Relaxed structures: BiPFe2O6

In BiPFe2O6, the spins of the Fe atoms were started parallel, alternating in sign from one plane of Fe to the next, or absent. Indices refer to the conventional cell of the ordered crystal (R3m). The atoms, the lattice and the sizes of the moments relaxed in each state.

BiPFe2O6 (R3m), spins ferromagnetic, unstable to distortion according to a learned potential, relaxed in PBEsol (VASP):
{"group": "R3m", "cell": {"a": 5.393, "c": 14.278}, "sites": [["Bi", "3a", 0, 0, 0.5015], ["Fe", "3a", 0, 0, 0.3013], ["Fe", "3a", 0, 0, 0.7669], ["O", "9b", 0.0242, 0.5121, 0.0483], ["O", "9b", 0.0292, 0.5146, 0.5587], ["P", "3a", 0, 0, 0.9554]]}

BiPFe2O6 (R3m), spins alternating (10-11) planes, relaxed in PBEsol (VASP):
{"group": "R3m", "cell": {"a": 5.522, "c": 14.473}, "sites": [["Bi", "3a", 0, 0, 0.4965], ["Fe", "3a", 0, 0, 0.2954], ["Fe", "3a", 0, 0, 0.7664], ["O", "9b", 0.0215, 0.5107, 0.0534], ["O", "9b", 0.0365, 0.5183, 0.5584], ["P", "3a", 0, 0, 0.9523]]}

BiPFe2O6 (R3m), no spin, relaxed in PBEsol (VASP):
{"group": "R3m", "cell": {"a": 5.335, "c": 14.566}, "sites": [["Bi", "3a", 0, 0, 0.5209], ["Fe", "3a", 0, 0, 0.3074], ["Fe", "3a", 0, 0, 0.7166], ["O", "9b", 0.0181, 0.509, 0.5641], ["O", "9b", 0.0298, 0.5149, 0.0525], ["P", "3a", 0, 0, 0.9514]]}
